Computed properties of PdNiGaAl (P4mm)

The starting structure is that of NiAl (Pm-3m), with half of the Ni replaced by Pd and half of the Al replaced by Ga in one ordered arrangement.

Method
Structure relaxed by PBEsol in the program VASP. Relaxed separately: the machine-learned potential PET-OMat-S.

Computing times, on virtual CPUs of a shared server
Method | k-points | One run
PBEsol (VASP) | 14×14×7 | 60 s on 1 CPU
PET-OMat-S | n/a | under 1 s on 1 CPU
One run is the wall time to compute the 4-atom cell from scratch, at fixed geometry with those k-points, plus any analysis of its bands, orbitals and charges, which differs between methods.

The density of states is a broadened average over interpolated bands, and can be 20% or more from the value at the Fermi level itself. The properties listed below are for a state with no moment on Ni. The Fermi velocity is from interpolated bands, which at times puts it 10 to 20% too low.

Properties
Formation energy (eV/atom): PBEsol gives −0.645, PET-OMat-S gives −0.599
Volume per atom (Å³): PBEsol gives 12.98, PET-OMat-S gives 13.50
Bulk modulus (GPa): PBEsol gives 172, PET-OMat-S gives 144
Density of states at E_F (states/eV per atom): PBEsol gives 0.37
Shear modulus (GPa): PBEsol gives 53, PET-OMat-S gives 45
Debye temperature from elasticity (K): PBEsol gives 359, PET-OMat-S gives 333
Highest phonon at Γ (cm⁻¹): PBEsol gives 322, PET-OMat-S gives 300
Mean Fermi velocity (10⁵ m/s): PBEsol gives 8.0

It has no band gap in PBEsol, and the states at the Fermi level are mainly Ni d and Pd d.

Stability
At 0 K, PBEsol finds no imaginary vibration at the zone centre.

Structure
The crystal is tetragonal (P4mm). Its primitive cell in JSON:
{"lattice_angstrom": [[2.9421, 0.0, 0.0], [0.0, 2.9421, 0.0], [0.0, 0.0, 6.0002]], "species": ["Al", "Ni", "Ga", "Pd"], "fractional": [[0.5, 0.5, 0.7683], [0.0, 0.0, 0.9998], [0.5, 0.5, 0.2274], [0.0, 0.0, 0.5044]]}